Relaxed structures: LaYTa2O8

In LaYTa2O8, one O atom in 16 (site 2 of 4) was replaced by N, P or Cl. All runs used one cell of 24 atoms, in which the atoms and the lattice relaxed.

N substituting for O (site 2 of 4) in LaYTa2O8 (P2), 1 in 16, spin-polarized, relaxed in PBE (Quantum ESPRESSO):
24
Lattice="4.628 0.0228 5.3952 -5.2199 5.6697 0.0073 -5.2744 -5.7198 0.006" pbc="T T T"
Y -5.234 -4.404 0.019
Ta -7.873 -1.833 0.019
Y -5.236 1.288 0.012
O -6.661 -0.567 0.728
N -1.441 -0.493 0.695
O -3.978 -2.554 1.343
O -6.812 2.423 1.324
O -1.567 2.424 1.324
O -3.915 3.185 1.345
O -4.127 -5.15 1.917
O -4.117 0.554 1.887
Ta -2.957 -3.903 2.706
La -5.571 -1.337 2.723
La -0.317 -1.298 2.713
Ta -2.922 1.77 2.686
O -1.708 -5.067 3.492
O -1.72 0.587 3.535
O -1.975 -2.459 4.042
O -4.283 2.409 4.034
O 0.973 2.43 4.081
O -1.922 3.186 4.057
O -4.468 -0.55 4.708
O 0.781 -0.533 4.727
Ta 1.974 -1.847 5.391

P substituting for O (site 2 of 4) in LaYTa2O8 (P2), 1 in 16, spin-polarized, relaxed in PBE (Quantum ESPRESSO):
24
Lattice="4.7127 0.1068 5.4013 -5.1518 5.6401 -0.0449 -5.4968 -5.958 0.0263" pbc="T T T"
Ta -7.968 -2.034 0.031
O -6.806 -0.73 0.73
P -1.858 -0.149 0.772
O -4.146 -2.836 1.302
O -6.863 2.283 1.251
O -1.413 2.578 1.313
O -3.824 3.113 1.294
O -4.259 -5.389 1.98
O -4.344 0.56 1.959
Ta -2.803 1.597 2.476
Ta -3.112 -4.095 2.727
La -5.703 -1.498 2.725
La -0.297 -1.414 2.753
O -1.816 -5.179 3.547
O -1.685 0.541 3.595
O -2.077 -2.531 3.986
O -4.227 2.3 3.968
O -1.845 3.127 3.987
O 1.108 2.442 4.076
O -4.544 -0.724 4.711
O 0.743 -0.686 4.74
Ta 1.919 -2.134 5.348
Y -0.544 -4.438 5.412
Y -0.501 1.272 5.382

Cl substituting for O (site 2 of 4) in LaYTa2O8 (P2), 1 in 16, relaxed in PBE (Quantum ESPRESSO):
24
Lattice="4.7138 0.0576 5.4605 -5.1684 5.7489 -0.0839 -5.4169 -5.9768 0.0105" pbc="T T T"
Ta -7.958 -2.017 -0.022
Y -5.184 1.174 0.011
Y -5.114 -4.582 0.075
O -6.756 -0.747 0.695
Cl -1.64 -0.3 0.734
O -6.861 2.341 1.139
O -1.472 2.483 1.154
O -3.849 3.214 1.321
O -4.124 -2.845 1.412
O -4.143 0.58 1.918
O 1.248 0.551 2.015
Ta -2.748 1.751 2.536
La -5.622 -1.414 2.704
Ta -3.04 -4.086 2.768
La -0.248 -1.43 2.826
O -1.673 -5.106 3.581
O -1.59 0.655 3.567
O -1.987 3.319 3.792
O -2.157 -2.409 3.864
O -4.208 2.302 4.026
O 1.095 2.387 4.195
O 0.689 -0.765 4.84
O -4.534 -0.733 4.755
Ta 1.873 -2.172 5.366
